Relaxed structures from a DFT study of Hf on Be's site in BeO (P63mc)

They can include metastable forms and reference structures, such as a clean host or a free molecule. Learned potentials proposed many of the starting structures, and made any amorphous part.

A periodic cell (Be51HfO52, charge -2, net moment 2 μB), relaxed in HSE06:
104
Lattice="6.7271 6.991 0 -2.6908 9.3213 0 4.0363 2.3303 8.741" pbc="T T T"
Be 4.018 13.261 0.008
Be -1.225 8.35 0.073
Be 0.087 10.901 0.067
O 2.694 6.222 1.642
O 5.378 6.221 1.643
O 1.343 8.549 1.65
O 4.026 8.557 1.641
O 5.372 10.883 1.647
O 1.349 3.887 1.662
O 4.054 3.897 1.663
O 0.012 6.19 1.652
O -1.329 8.489 1.695
O 0.052 10.873 1.707
O 2.712 10.895 1.668
O 4.033 13.216 1.669
O 6.74 8.509 1.763
Be 2.694 3.11 2.177
Be 1.353 5.427 2.174
Be 4.035 5.445 2.182
Be 0.021 7.747 2.206
Be 2.689 7.776 2.173
Be 5.39 7.774 2.186
Be -1.329 10.089 2.198
Be 1.371 10.101 2.202
Be 4.044 10.105 2.187
Be 6.736 10.07 2.166
Be 2.685 12.447 2.218
Be 5.389 12.426 2.187
Be 4.037 14.761 2.208
O 2.654 3.107 3.806
O 1.344 5.446 3.813
O 4.024 5.467 3.807
O 0.028 7.763 3.829
O 2.691 7.794 3.812
O 5.37 7.771 3.83
O 8.081 7.764 3.832
O 1.363 10.109 3.84
O 4.04 10.105 3.831
O 6.706 10.101 3.824
O 5.396 12.427 3.817
O 4.04 14.76 3.834
O 2.668 12.454 3.874
Be 1.308 3.895 4.348
Be 3.953 3.923 4.406
Be 2.674 6.245 4.35
Be 5.393 6.216 4.36
Be 4.04 8.544 4.37
Be 6.729 8.539 4.355
Be 1.351 8.567 4.385
Be -0.006 10.877 4.352
Be 2.698 10.896 4.39
Be 5.379 10.878 4.373
Be 4.056 13.215 4.38
Be 6.736 13.218 4.368
Be 5.398 15.541 4.415
O 3.624 4.064 5.937
O 5.363 6.233 5.955
O 2.61 6.327 5.96
O 4.053 8.526 6.011
O 6.727 8.541 6.008
O 1.368 8.611 6.019
O 9.408 8.567 5.974
O 2.739 10.841 6.01
O 5.364 10.863 6.021
O 7.919 10.903 5.976
O 4.185 13.146 5.964
O 6.758 13.239 6.001
O 5.506 15.601 5.966
Be 3.987 5.557 6.469
Be 8.077 7.723 6.524
Be 9.232 10.089 6.458
Be 8.067 12.459 6.52
Be 6.72 14.812 6.533
Be 5.412 7.728 6.554
Be 2.668 7.821 6.555
Be 4.057 10.05 6.564
Be 6.671 10.084 6.554
Be 1.351 10.179 6.55
Be 5.468 12.445 6.566
Be 3.027 12.315 6.703
Be 6.15 5.028 6.806
O 3.894 5.855 8.076
O 9.072 9.972 8.096
Hf 4.24 3.846 8.23
O 6.872 5.46 8.228
O 5.44 7.733 8.2
O 8.065 7.739 8.199
O 2.632 7.867 8.217
O 4.108 9.932 8.209
O 6.654 10.089 8.207
O 5.523 12.443 8.21
O 8.078 12.443 8.189
O 6.774 14.787 8.209
O 8.067 17.155 8.223
O 3.228 12.04 8.291
Be 5.404 6.11 8.738
Be 4.085 8.451 8.732
Be 6.723 8.527 8.72
Be 9.341 8.532 8.731
Be 5.36 10.879 8.729
Be 7.97 10.88 8.729
Be 6.771 13.237 8.739
Be 9.335 13.319 8.74
Be 5.428 15.547 8.716

A periodic cell (Be51HfO52, charge +2), relaxed in DD-RSH-CAM:
104
Lattice="6.7271 6.991 0 -2.6908 9.3213 0 4.0363 2.3303 8.741" pbc="T T T"
Be 1.42 4.008 0.016
Be 5.289 6.089 0.015
Be 0.013 6.216 -0.001
Be 2.683 6.226 0.001
Be -1.273 8.418 0.015
Be 1.337 8.532 0.001
Be 3.887 8.547 0.013
Be 0.156 10.857 0.018
Be 2.723 10.883 0.004
Be 5.318 11.019 0.015
Be 1.337 13.172 0.002
Be 4.015 13.229 0.005
O 0.002 6.214 1.647
O -1.344 8.544 1.645
O 1.343 8.544 1.648
O 4.035 8.546 1.643
O 5.39 10.884 1.645
O 1.347 3.886 1.652
O 4.03 3.876 1.659
O 2.693 6.217 1.654
O 5.368 6.215 1.651
O 0.004 10.868 1.654
O 2.704 10.877 1.652
O 4.03 13.215 1.653
O 6.725 8.545 1.794
Be 2.694 3.104 2.19
Be 4.019 5.43 2.188
Be 1.345 5.458 2.192
Be 0.013 7.757 2.196
Be 2.675 7.768 2.193
Be 1.367 10.086 2.191
Be 4.038 10.105 2.195
Be 2.696 12.426 2.18
Be 5.384 12.449 2.192
Be 4.034 14.755 2.193
Be 5.314 7.735 2.267
Be -1.285 10.056 2.265
Be 6.726 10.173 2.266
O 1.347 5.442 3.826
O 0.001 7.765 3.834
O 2.688 7.773 3.828
O 1.349 10.095 3.826
O 4.043 10.096 3.829
O 5.383 12.432 3.828
O 4.038 14.763 3.828
O 2.696 3.108 3.856
O 4.035 5.425 3.855
O 5.368 7.761 3.858
O 8.085 7.756 3.857
O 6.726 10.116 3.857
O 2.685 12.432 3.853
Be 4.037 3.88 4.264
Be 2.695 10.854 4.348
Be 4.055 13.214 4.348
Be 1.334 3.905 4.366
Be 2.674 6.231 4.351
Be 5.397 6.214 4.366
Be 1.341 8.543 4.364
Be 4.025 8.546 4.379
Be 6.728 8.547 4.377
Be 0.01 10.854 4.365
Be 5.371 10.886 4.378
Be 6.73 13.208 4.364
Be 5.388 15.52 4.378
O 2.679 6.239 5.994
O 5.402 6.227 6
O 4.037 8.541 6.021
O 9.408 8.522 5.999
O 1.336 8.555 6.017
O 6.732 8.551 6.018
O 2.695 10.851 5.993
O 5.372 10.881 6.021
O 8.052 10.886 6
O 4.062 13.206 5.993
O 6.74 13.208 6.017
O 5.377 15.521 6.022
O 4.034 3.884 6.262
Be 4.036 5.569 6.456
Be 8.054 7.738 6.544
Be 2.675 7.801 6.541
Be 5.394 7.791 6.541
Be 9.304 10.033 6.457
Be 1.34 10.093 6.534
Be 4.048 10.078 6.542
Be 6.7 10.101 6.54
Be 2.804 12.362 6.452
Be 5.416 12.429 6.542
Be 8.073 12.441 6.532
Be 4.046 14.752 6.536
Be 6.728 14.758 6.551
O 4.038 5.749 8.136
O 9.146 9.944 8.136
O 2.962 12.274 8.134
O 6.7 5.4 8.213
O 8.03 7.702 8.208
O 2.656 7.837 8.203
O 5.407 7.809 8.202
O 4.059 10.056 8.2
O 6.675 10.097 8.2
O 5.46 12.425 8.206
O 8.119 12.421 8.209
O 6.729 14.759 8.212
O 8.057 17.133 8.211
Hf 4.041 3.88 8.568

A periodic cell (Be51HfO52, charge +1, net moment 1 μB), relaxed in DD-RSH-CAM:
104
Lattice="6.7271 6.991 0 -2.6908 9.3213 0 4.0363 2.3303 8.741" pbc="T T T"
Be 1.398 3.99 0.011
Be 5.275 6.093 0.016
Be 0.012 6.216 0
Be 2.679 6.224 0.003
Be -1.267 8.462 0.012
Be 1.33 8.54 0
Be 3.884 8.538 0.011
Be 0.144 10.856 0.013
Be 2.737 10.886 0.007
Be 5.363 10.995 0.009
Be 1.332 13.167 0.006
Be 4.021 13.234 0.008
O 0.003 6.214 1.649
O -1.339 8.541 1.647
O 1.342 8.546 1.65
O 4.029 8.546 1.647
O 5.389 10.886 1.646
O 1.349 3.884 1.654
O 4.032 3.874 1.661
O 2.693 6.216 1.657
O 5.366 6.21 1.655
O 0.008 10.87 1.656
O 2.706 10.879 1.655
O 4.031 13.216 1.654
O 6.721 8.534 1.85
Be 2.693 3.103 2.193
Be 1.344 5.445 2.19
Be 4.022 5.426 2.197
Be 0.009 7.763 2.194
Be 2.68 7.768 2.194
Be -1.324 10.074 2.244
Be 1.359 10.092 2.189
Be 4.045 10.104 2.189
Be 6.722 10.121 2.236
Be 2.692 12.43 2.189
Be 5.386 12.441 2.189
Be 4.037 14.76 2.187
Be 5.345 7.75 2.26
O 1.345 5.444 3.827
O 0.004 7.767 3.836
O 2.688 7.773 3.833
O 1.351 10.095 3.827
O 4.043 10.096 3.83
O 5.387 12.433 3.828
O 4.04 14.765 3.825
O 2.695 3.108 3.859
O 4.035 5.427 3.857
O 5.364 7.761 3.865
O 8.086 7.755 3.861
O 6.724 10.115 3.858
O 2.687 12.433 3.854
Be 4.055 13.214 4.349
Be 1.331 3.901 4.359
Be 4.037 3.882 4.356
Be 2.678 6.227 4.355
Be 5.394 6.215 4.367
Be 1.343 8.546 4.367
Be 4.029 8.546 4.379
Be 6.729 8.548 4.373
Be 0.006 10.855 4.36
Be 2.696 10.86 4.35
Be 5.376 10.885 4.373
Be 6.731 13.21 4.365
Be 5.388 15.526 4.375
O 2.677 6.244 5.994
O 5.412 6.232 5.996
O 4.038 8.542 6.023
O 9.405 8.516 5.995
O 1.338 8.56 6.021
O 6.733 8.554 6.022
O 2.696 10.849 5.992
O 5.37 10.882 6.019
O 8.042 10.891 5.993
O 4.072 13.212 5.986
O 6.744 13.21 6.018
O 5.382 15.521 6.02
O 4.036 3.886 6.164
Be 4.04 5.582 6.49
Be 8.053 7.736 6.546
Be 2.676 7.801 6.549
Be 5.396 7.788 6.549
Be 9.289 10.026 6.459
Be 1.339 10.105 6.543
Be 4.045 10.081 6.548
Be 6.696 10.103 6.546
Be 2.817 12.358 6.48
Be 5.418 12.432 6.547
Be 8.081 12.439 6.539
Be 4.048 14.752 6.541
Be 6.731 14.76 6.552
O 4.062 5.787 8.111
O 9.06 9.905 8.115
O 3.024 12.28 8.112
O 6.713 5.405 8.206
O 8.021 7.689 8.207
O 2.656 7.838 8.205
O 5.411 7.814 8.205
O 4.056 10.054 8.201
O 6.653 10.1 8.204
O 5.478 12.432 8.207
O 8.126 12.416 8.206
O 6.735 14.763 8.21
O 8.056 17.147 8.212
Hf 3.987 3.824 8.502

A periodic cell (Be51HfO52, net moment 2 μB), relaxed in DD-RSH-CAM:
104
Lattice="6.7271 6.991 0 -2.6908 9.3213 0 4.0363 2.3303 8.741" pbc="T T T"
Be 1.379 3.997 0.009
Be 5.276 6.127 0.009
Be -1.263 8.46 0.004
Be 3.919 8.516 0.005
Be 0.127 10.829 0.008
Be 2.742 10.878 0.003
Be 5.36 11.008 0.007
Be 1.322 13.16 0.003
Be 4.01 13.248 0.003
O 0.002 6.212 1.649
O -1.34 8.537 1.647
O 1.34 8.544 1.649
O 4.025 8.545 1.648
O 5.384 10.893 1.65
O 1.352 3.893 1.655
O 4.03 3.87 1.657
O 2.695 6.219 1.654
O 5.364 6.206 1.655
O 0.013 10.866 1.654
O 2.706 10.878 1.653
O 4.027 13.216 1.653
O 6.725 8.546 1.876
Be 2.689 3.1 2.191
Be 1.346 5.445 2.186
Be 4.026 5.427 2.196
Be 0.004 7.764 2.189
Be 2.685 7.769 2.188
Be 5.373 7.767 2.224
Be -1.343 10.092 2.224
Be 1.356 10.092 2.185
Be 4.047 10.099 2.182
Be 6.726 10.106 2.225
Be 2.689 12.429 2.189
Be 5.383 12.44 2.187
Be 4.032 14.766 2.18
O 2.69 3.103 3.846
O 1.346 5.445 3.824
O 4.032 5.428 3.847
O 0.002 7.764 3.834
O 2.686 7.774 3.829
O 1.352 10.092 3.822
O 4.045 10.095 3.826
O 2.69 12.428 3.843
O 5.387 12.434 3.827
O 4.039 14.763 3.821
O 8.089 7.749 3.862
O 5.36 7.759 3.863
O 6.724 10.123 3.863
Be 2.696 10.859 4.347
Be 4.049 13.213 4.347
Be 1.336 3.897 4.361
Be 4.034 3.878 4.389
Be 2.682 6.225 4.352
Be 5.389 6.215 4.36
Be 1.342 8.546 4.365
Be 4.032 8.542 4.373
Be 6.728 8.546 4.357
Be 0.003 10.857 4.359
Be 5.378 10.883 4.372
Be 6.732 13.208 4.366
Be 5.385 15.526 4.375
O 2.67 6.247 5.983
O 5.412 6.232 5.99
O 4.037 8.538 6.019
O 9.406 8.51 5.987
O 1.334 8.556 6.014
O 6.733 8.552 6.015
O 2.697 10.837 5.979
O 5.369 10.88 6.018
O 8.043 10.892 5.989
O 4.075 13.209 5.978
O 6.743 13.208 6.015
O 5.378 15.516 6.021
O 4.039 3.88 6.075
Be 4.038 5.574 6.505
Be 8.056 7.738 6.548
Be 5.397 7.784 6.548
Be 9.299 10.03 6.505
Be 1.338 10.11 6.542
Be 6.705 10.102 6.547
Be 2.811 12.358 6.495
Be 5.415 12.43 6.55
Be 8.089 12.432 6.544
Be 4.031 14.742 6.545
Be 2.674 7.797 6.55
Be 4.043 10.078 6.551
Be 6.728 14.758 6.552
O 4.038 5.875 8.104
O 9.036 9.877 8.102
O 3.072 12.211 8.094
O 6.695 5.393 8.209
O 8.02 7.674 8.205
O 5.428 7.828 8.202
O 2.637 7.859 8.204
O 4.066 10.029 8.2
O 6.651 10.105 8.2
O 5.489 12.43 8.205
O 8.127 12.421 8.207
O 6.728 14.759 8.209
O 8.054 17.14 8.207
Hf 4.038 3.88 8.439
Be 4.05 8.535 8.736
Be 6.729 8.561 8.737
Be 5.366 10.867 8.735

A periodic cell (Be51HfO52, charge -1, net moment 1 μB), relaxed in DD-RSH-CAM:
104
Lattice="6.7271 6.991 0 -2.6908 9.3213 0 4.0363 2.3303 8.741" pbc="T T T"
Be 1.36 3.977 0.02
Be 1.352 8.526 0.001
Be 2.76 10.895 0.002
Be 5.34 10.996 0.004
Be 4.004 13.251 0.007
Be -1.227 8.377 0.084
Be 0.201 10.814 0.098
O 2.696 6.222 1.639
O 5.379 6.218 1.634
O 4.046 8.554 1.631
O 5.381 10.887 1.646
O 1.343 3.895 1.651
O 4.035 3.883 1.655
O 0.011 6.197 1.65
O -1.325 8.491 1.7
O 1.354 8.547 1.655
O 6.779 8.529 1.729
O 0.056 10.862 1.707
O 2.719 10.888 1.666
O 4.025 13.213 1.667
Be 2.692 3.105 2.186
Be 1.352 5.442 2.186
Be 4.034 5.442 2.179
Be 0.024 7.749 2.215
Be 2.702 7.774 2.177
Be 5.407 7.772 2.177
Be -1.321 10.075 2.219
Be 1.385 10.095 2.218
Be 4.052 10.105 2.187
Be 6.732 10.085 2.184
Be 2.682 12.442 2.216
Be 5.386 12.432 2.19
Be 4.037 14.755 2.208
O 2.648 3.104 3.804
O 1.344 5.447 3.816
O 4.024 5.465 3.805
O 0.029 7.763 3.834
O 2.696 7.794 3.812
O 5.379 7.773 3.82
O 8.082 7.759 3.837
O 1.365 10.107 3.845
O 4.04 10.108 3.83
O 6.705 10.103 3.821
O 5.394 12.428 3.82
O 4.039 14.755 3.837
O 2.666 12.452 3.878
Be 1.304 3.896 4.345
Be 2.677 6.248 4.347
Be 5.393 6.216 4.348
Be 6.731 8.54 4.349
Be 3.943 3.924 4.401
Be 4.042 8.549 4.361
Be 1.353 8.564 4.386
Be -0.004 10.871 4.351
Be 2.698 10.898 4.394
Be 5.377 10.879 4.37
Be 4.055 13.211 4.38
Be 6.736 13.218 4.368
Be 5.396 15.533 4.421
O 3.592 4.073 5.935
O 5.35 6.232 5.956
O 2.617 6.329 5.97
O 4.052 8.534 6.008
O 6.723 8.538 5.999
O 1.366 8.603 6.023
O 9.406 8.556 5.969
O 2.737 10.852 6.025
O 5.364 10.862 6.022
O 7.91 10.899 5.969
O 4.184 13.14 5.982
O 6.76 13.233 6.004
O 5.497 15.593 5.978
Be 3.973 5.562 6.443
Be 9.213 10.079 6.42
Be 5.406 7.748 6.531
Be 8.071 7.719 6.516
Be 2.668 7.825 6.55
Be 6.671 10.082 6.541
Be 1.35 10.166 6.546
Be 8.07 12.457 6.515
Be 6.716 14.806 6.53
Be 4.057 10.054 6.556
Be 5.477 12.434 6.551
Be 3.023 12.316 6.7
Be 6.141 5.029 6.755
O 3.988 5.848 8.116
O 9.113 9.957 8.067
Hf 4.197 3.85 8.211
O 8.041 7.702 8.2
O 5.438 7.793 8.197
O 2.636 7.86 8.217
O 4.101 9.976 8.212
O 6.678 10.094 8.204
O 5.539 12.426 8.217
O 8.117 12.437 8.191
O 6.732 14.772 8.212
O 8.069 17.15 8.222
O 6.681 5.367 8.288
O 3.203 12.103 8.326
Be 4.065 8.5 8.736
Be 9.337 8.496 8.724
Be 6.739 8.551 8.724
Be 7.99 10.87 8.721
Be 5.358 15.502 8.718

A periodic cell (Be51HfO52, charge -2), relaxed in DD-RSH-CAM:
104
Lattice="6.7271 6.991 0 -2.6908 9.3213 0 4.0363 2.3303 8.741" pbc="T T T"
Be 5.295 6.14 0.026
Be 0.003 6.194 0.016
Be 2.688 6.242 0.001
Be 3.934 8.514 0.044
Be 1.32 8.552 0
Be 0.071 10.85 0.007
Be 1.336 13.171 0.024
Be 1.419 4.027 0.14
Be 5.275 11.058 0.207
O -0.025 3.57 0.344
O -1.345 8.564 1.647
O 4.078 3.893 1.672
O 0.002 6.226 1.675
O 5.375 6.234 1.667
O 2.711 6.273 1.662
O 1.33 8.561 1.659
O 4.018 8.572 1.679
O -0.007 10.884 1.661
O 2.641 10.886 1.667
O 4.026 13.269 1.652
O 1.544 4.005 1.808
O 6.73 8.571 1.821
O 5.175 11.011 1.843
Be 6.731 10.208 1.99
Be 2.743 3.126 2.244
Be 4.041 5.452 2.198
Be -0.008 7.787 2.202
Be 2.691 7.802 2.2
Be 5.391 7.816 2.208
Be -1.365 10.135 2.221
Be 1.321 10.112 2.195
Be 2.712 12.44 2.182
Be 4.032 14.799 2.182
Be 1.384 5.497 2.257
Be 3.97 10.128 2.254
Be 5.349 12.502 2.266
O 4.042 5.436 3.824
O -0.004 7.809 3.838
O 2.685 7.807 3.827
O 5.364 7.8 3.841
O 1.341 10.109 3.839
O 2.736 12.418 3.803
O 4.044 14.788 3.815
O 2.707 3.094 3.856
O 1.346 5.5 3.866
O 8.075 7.78 3.865
O 4.019 10.094 3.88
O 6.726 10.158 3.862
O 5.388 12.485 3.872
Be 4.066 3.835 4.342
Be 5.394 6.253 4.333
Be 6.726 8.607 4.35
Be 1.328 3.93 4.372
Be 2.682 6.253 4.364
Be 1.336 8.561 4.382
Be 4.032 8.557 4.391
Be -0.005 10.878 4.395
Be 2.695 10.865 4.373
Be 5.396 10.906 4.366
Be 4.056 13.239 4.368
Be 5.374 15.559 4.403
Be 6.73 13.249 4.451
O 4.134 3.674 5.897
O 2.741 6.316 5.925
O 5.434 6.286 5.918
O 9.404 8.505 6.014
O 1.334 8.563 6.023
O 4.046 8.558 6.035
O 6.729 8.584 6.029
O 2.715 10.813 5.995
O 5.373 10.898 6.029
O 8.061 10.889 5.993
O 4.058 13.222 5.982
O 6.628 13.302 6.004
O 5.346 15.556 6.042
Be 4.114 5.418 6.406
Be 2.682 7.776 6.548
Be 5.394 7.782 6.537
Be 1.332 10.102 6.544
Be 6.73 10.148 6.544
Be 9.333 10.111 6.54
Be 2.805 12.374 6.451
Be 5.431 12.474 6.534
Be 8.052 7.761 6.561
Be 4.053 10.089 6.557
Be 3.949 14.75 6.585
Be 6.701 14.747 6.551
Be 8.784 12.168 6.842
O 2.948 12.258 8.086
O 8.015 7.687 8.232
O 2.644 7.835 8.217
O 5.412 7.811 8.207
O 9.067 9.858 8.159
O 4.048 10.05 8.22
O 6.652 10.121 8.218
O 5.433 12.435 8.216
O 6.728 14.768 8.229
O 8.053 17.119 8.208
Hf 3.99 4.126 8.279
O 6.714 5.418 8.266
O 8.106 12.437 8.328
Be 2.73 10.827 8.739
Be 6.741 13.206 8.738
Be 8.049 15.581 8.74

A periodic cell (Be51HfO52, charge -3, net moment 1 μB), relaxed in DD-RSH-CAM:
104
Lattice="6.7271 6.991 0 -2.6908 9.3213 0 4.0363 2.3303 8.741" pbc="T T T"
Be 1.396 3.999 0.065
Be 5.277 6.108 0.118
Be -1.264 8.467 0.105
Be 3.882 8.524 0.136
Be 0.128 10.84 0.067
Be 5.371 11.003 0.103
O 4.039 3.877 1.64
O 2.681 6.247 1.627
O 2.695 10.857 1.629
O 4.051 13.206 1.627
O 1.383 3.922 1.71
O 0 6.202 1.658
O 5.391 6.153 1.746
O -1.347 8.495 1.743
O 1.315 8.543 1.66
O 0.041 10.88 1.713
O 5.346 10.903 1.746
O 3.964 8.579 1.777
O 6.721 8.546 1.856
Be 4.015 5.466 2.149
Be 2.73 12.4 2.104
Be 2.677 3.093 2.169
Be 1.347 5.456 2.21
Be -0.004 7.752 2.233
Be 2.653 7.781 2.232
Be 5.356 7.76 2.233
Be -1.341 10.084 2.234
Be 1.355 10.09 2.21
Be 4.017 10.112 2.241
Be 6.724 10.115 2.232
Be 5.377 12.441 2.22
Be 4.034 14.726 2.231
O 2.648 3.081 3.744
O 4.004 5.503 3.71
O 2.751 12.379 3.682
O 1.331 5.455 3.83
O -0.016 7.764 3.843
O 2.668 7.771 3.842
O 1.351 10.082 3.831
O 5.373 12.428 3.838
O 8.066 7.741 3.865
O 5.359 7.764 3.876
O 4.035 10.089 3.865
O 6.709 10.114 3.865
O 4.023 14.738 3.856
Be 4.053 3.886 3.99
Be 1.331 3.901 4.37
Be 2.664 6.221 4.368
Be 5.36 6.207 4.367
Be 1.327 8.526 4.446
Be 4.013 8.536 4.399
Be 6.721 8.545 4.384
Be -0.001 10.853 4.368
Be 2.683 10.856 4.36
Be 5.371 10.883 4.4
Be 4.026 13.187 4.369
Be 6.708 13.21 4.445
Be 5.372 15.517 4.414
O 4.139 3.927 5.438
O 9.376 8.539 5.947
O 8.05 10.847 5.949
O 2.747 6.21 5.956
O 5.385 6.222 5.991
O 1.329 8.384 5.989
O 4.023 8.538 6.029
O 6.714 8.553 6.027
O 2.719 10.882 5.955
O 5.358 10.869 6.028
O 4 13.192 5.991
O 6.565 13.252 5.986
O 5.342 15.542 6.036
Be 2.97 3.262 6.313
Be 4.019 5.239 6.34
Be 2.514 12.498 6.347
Be 2.639 7.734 6.529
Be 5.369 7.755 6.546
Be 8.089 7.771 6.535
Be 3.998 10.099 6.547
Be 6.743 10.129 6.539
Be 5.367 12.448 6.537
Be 6.734 14.715 6.513
Be 3.979 14.72 6.555
Be 1.316 10.853 6.809
Be 8.732 12.023 6.813
O 6.717 5.407 8.241
O 8.033 7.683 8.213
O 2.645 7.831 8.214
O 5.43 7.827 8.204
O 4.04 10.028 8.217
O 6.64 10.13 8.208
O 5.469 12.428 8.215
O 6.732 14.753 8.216
O 8.146 12.402 8.305
O 8.053 17.157 8.299
Hf 3.969 3.848 8.356
O 4.058 5.848 8.46
O 3.051 12.233 8.454
O 8.998 9.87 8.589
Be 4.043 8.519 8.726
Be 6.735 8.585 8.713
Be 5.338 10.878 8.727
Be 6.783 13.19 8.696
Be 5.37 15.492 8.715
Be 8.059 15.581 8.692

A periodic cell (Be51HfO52, charge -4), relaxed in DD-RSH-CAM:
104
Lattice="6.7271 6.991 0 -2.6908 9.3213 0 4.0363 2.3303 8.741" pbc="T T T"
Be 1.38 4.013 0.107
Be 5.289 6.124 0.106
Be -1.268 8.438 0.127
Be 3.902 8.53 0.123
Be 0.132 10.821 0.112
Be 5.341 11.012 0.126
O 4.041 3.88 1.636
O 2.688 6.253 1.621
O 2.693 10.856 1.625
O 4.05 13.209 1.624
O 1.39 3.942 1.735
O 0.006 6.196 1.655
O 5.398 6.162 1.737
O 1.32 8.543 1.655
O 0.063 10.878 1.738
O -1.342 8.467 1.765
O 3.971 8.581 1.768
O 6.729 8.554 1.835
O 5.319 10.915 1.77
Be 4.024 5.47 2.138
Be 2.732 12.401 2.096
Be 2.677 3.096 2.159
Be 1.355 5.466 2.22
Be 0.005 7.743 2.239
Be 2.662 7.783 2.225
Be 5.371 7.768 2.219
Be -1.336 10.08 2.222
Be 1.365 10.088 2.221
Be 4.009 10.114 2.247
Be 6.719 10.123 2.218
Be 5.373 12.447 2.225
Be 4.037 14.725 2.243
O 2.631 3.078 3.718
O 4.016 5.505 3.695
O 2.753 12.38 3.67
O 1.342 5.462 3.832
O 0.012 7.759 3.831
O 2.687 7.773 3.833
O 8.074 7.758 3.845
O 1.358 10.082 3.835
O 5.384 12.434 3.834
Be 4.041 3.88 3.946
O 5.368 7.774 3.859
O 4.038 10.09 3.865
O 6.707 10.123 3.858
O 4.035 14.742 3.854
Be 1.334 3.905 4.365
Be 2.682 6.222 4.37
Be 5.388 6.214 4.367
Be 4.026 8.537 4.401
Be 6.732 8.549 4.373
Be 0.001 10.865 4.363
Be 2.687 10.859 4.371
Be 5.374 10.889 4.401
Be 4.037 13.201 4.37
Be 6.717 13.222 4.45
Be 5.399 15.535 4.448
Be 1.342 8.524 4.45
O 4.062 3.883 5.384
O 2.755 6.207 5.949
O 9.397 8.602 5.944
O 8.044 10.862 5.946
O 5.378 6.248 5.95
O 1.373 8.377 5.984
O 4.045 8.535 6.027
O 6.73 8.564 6.014
O 2.722 10.861 5.952
O 5.363 10.87 6.027
O 3.997 13.148 5.952
O 6.569 13.263 5.984
O 5.511 15.638 5.985
Be 2.948 3.242 6.315
Be 4.035 5.157 6.322
Be 2.46 12.57 6.33
Be 2.662 7.721 6.523
Be 5.399 7.74 6.527
Be 8.126 7.766 6.509
Be 3.998 10.098 6.54
Be 6.746 10.132 6.529
Be 5.358 12.472 6.52
Be 6.728 14.757 6.477
Be 6.051 5.049 6.811
Be 1.348 10.879 6.808
Be 8.754 12.032 6.809
O 8.039 7.694 8.212
O 2.641 7.834 8.215
O 5.438 7.819 8.199
O 4.046 10.017 8.216
O 6.65 10.132 8.205
O 5.461 12.431 8.21
O 6.728 14.754 8.216
Hf 4.031 3.883 8.338
O 6.681 5.389 8.303
O 8.137 12.412 8.3
O 8.056 17.152 8.293
O 4.029 5.874 8.575
O 9.03 9.889 8.576
O 3.058 12.199 8.569
Be 4.047 8.507 8.718
Be 6.743 8.583 8.7
Be 5.34 10.878 8.719
Be 6.775 13.195 8.68
Be 5.358 15.492 8.674
Be 8.051 15.581 8.681

A periodic cell (Be51HfO52, charge -2, net moment 2 μB), relaxed in DD-RSH-CAM:
104
Lattice="6.7271 6.991 0 -2.6908 9.3213 0 4.0363 2.3303 8.741" pbc="T T T"
Be 4.018 13.259 0.007
Be -1.221 8.351 0.075
Be 0.091 10.892 0.071
O 2.693 6.22 1.641
O 5.376 6.219 1.645
O 4.026 8.556 1.64
O 5.372 10.884 1.644
O 1.348 3.887 1.664
O 4.053 3.894 1.667
O 0.013 6.189 1.651
O -1.326 8.487 1.698
O 1.345 8.549 1.651
O 0.052 10.871 1.71
O 2.712 10.895 1.668
O 4.032 13.216 1.671
O 6.739 8.509 1.77
Be 2.693 3.108 2.18
Be 1.352 5.426 2.174
Be 4.034 5.443 2.183
Be 0.022 7.747 2.207
Be 2.69 7.775 2.171
Be 5.392 7.772 2.187
Be -1.331 10.091 2.205
Be 1.372 10.103 2.204
Be 4.044 10.107 2.184
Be 6.735 10.07 2.169
Be 2.684 12.447 2.221
Be 5.389 12.427 2.187
Be 4.038 14.759 2.21
O 2.652 3.108 3.808
O 1.343 5.446 3.814
O 4.022 5.469 3.808
O 0.031 7.763 3.828
O 2.691 7.795 3.809
O 5.369 7.771 3.832
O 8.084 7.766 3.834
O 1.364 10.11 3.842
O 4.041 10.106 3.829
O 6.705 10.102 3.825
O 5.396 12.426 3.817
O 4.042 14.761 3.838
O 2.669 12.453 3.88
Be 1.305 3.895 4.347
Be 2.671 6.248 4.348
Be 3.943 3.929 4.412
Be 5.392 6.216 4.361
Be 4.04 8.545 4.368
Be 6.728 8.539 4.352
Be 1.353 8.568 4.384
Be -0.004 10.879 4.354
Be 2.7 10.896 4.393
Be 5.379 10.877 4.372
Be 4.058 13.214 4.385
Be 6.736 13.218 4.366
Be 5.404 15.544 4.415
O 3.603 4.08 5.937
O 5.355 6.232 5.955
O 2.603 6.333 5.956
O 4.053 8.525 6.009
O 6.727 8.537 6.004
O 1.373 8.611 6.018
O 9.413 8.573 5.973
O 2.746 10.839 6.015
O 5.365 10.859 6.021
O 7.913 10.902 5.973
O 4.191 13.141 5.969
O 6.757 13.24 5.999
O 5.525 15.614 5.96
Be 3.971 5.567 6.462
Be 8.082 7.727 6.521
Be 9.224 10.094 6.452
Be 1.356 10.178 6.549
Be 8.062 12.462 6.518
Be 6.724 14.816 6.53
Be 5.412 7.727 6.551
Be 2.668 7.823 6.552
Be 4.06 10.043 6.561
Be 6.67 10.082 6.551
Be 5.472 12.445 6.564
Be 3.042 12.307 6.711
Be 6.153 5.027 6.804
O 3.894 5.848 8.069
O 9.073 9.969 8.093
Hf 4.238 3.844 8.231
O 6.868 5.455 8.233
O 5.44 7.74 8.198
O 8.064 7.732 8.199
O 2.631 7.866 8.217
O 4.107 9.935 8.21
O 6.653 10.09 8.206
O 5.525 12.439 8.21
O 8.077 12.443 8.19
O 6.774 14.786 8.209
O 8.067 17.154 8.224
O 3.23 12.037 8.298
Be 5.401 6.122 8.738
Be 4.084 8.457 8.729
Be 6.725 8.528 8.718
Be 9.334 8.528 8.729
Be 5.365 10.874 8.73
Be 7.971 10.873 8.724
Be 6.77 13.234 8.736
Be 9.341 13.319 8.732
Be 5.424 15.541 8.714
